Relaxed structures: Zr2AlC

One point defect at a time was put into Zr2AlC: C vacancy; Zr-on-Al antisite; Al-on-Zr antisite. The perfect cell has 32 atoms. Its lattice was held, and the atoms relaxed.

A neutral C vacancy in Zr2AlC (P63/mmc), 32-atom cell, relaxed in PBEsol (VASP):
{"group": "P-3m1", "cell": {"a": 6.583, "c": 14.517}, "sites": [["Al", "2d", "1/3", "2/3", 0.2499], ["Al", "6i", 0.1642, 0.3283, 0.7502], ["C", "1b", 0, 0, 0.5], ["C", "3e", 0, 0.5, 0], ["C", "3f", 0, 0.5, 0.5], ["Zr", "2d", "1/3", "2/3", 0.5869], ["Zr", "2d", "1/3", "2/3", 0.9129], ["Zr", "6i", 0.1666, 0.3331, 0.4134], ["Zr", "6i", 0.1718, 0.3435, 0.088]]}

A neutral Zr-on-Al antisite in Zr2AlC (P63/mmc), 32-atom cell, relaxed in PBEsol (VASP):
{"group": "P-6m2", "cell": {"a": 6.583, "c": 14.517}, "sites": [["Al", "1c", "1/3", "2/3", 0], ["Al", "3j", 0.3341, 0.1671, 0], ["Al", "3k", 0.1591, 0.3182, 0.5], ["C", "2g", 0, 0, 0.2472], ["C", "6n", 0.0006, 0.5003, 0.248], ["Zr", "1f", "2/3", "1/3", 0.5], ["Zr", "2h", "1/3", "2/3", 0.3395], ["Zr", "2i", "2/3", "1/3", 0.1614], ["Zr", "6n", 0.1673, 0.3346, 0.1621], ["Zr", "6n", 0.3317, 0.1659, 0.3344]]}

A neutral Al-on-Zr antisite in Zr2AlC (P63/mmc), 32-atom cell, relaxed in PBEsol (VASP):
{"group": "P3m1", "cell": {"a": 6.583, "c": 14.517}, "sites": [["Al", "1a", 0, 0, 0.0754], ["Al", "1a", 0, 0, 0.7511], ["Al", "1c", "2/3", "1/3", 0.2492], ["Al", "3d", 0.0034, 0.5017, 0.7511], ["Al", "3d", 0.155, 0.31, 0.2485], ["C", "1b", "1/3", "2/3", 0.0024], ["C", "1b", "1/3", "2/3", 0.4982], ["C", "3d", 0.3349, 0.1674, 0.001], ["C", "3d", 0.335, 0.1675, 0.4996], ["Zr", "1a", 0, 0, 0.4154], ["Zr", "1c", "2/3", "1/3", 0.5863], ["Zr", "1c", "2/3", "1/3", 0.9154], ["Zr", "3d", 0.0008, 0.5004, 0.0888], ["Zr", "3d", 0.1658, 0.3316, 0.9159], ["Zr", "3d", 0.1672, 0.3344, 0.586], ["Zr", "3d", 0.5007, 0.0015, 0.4114]]}
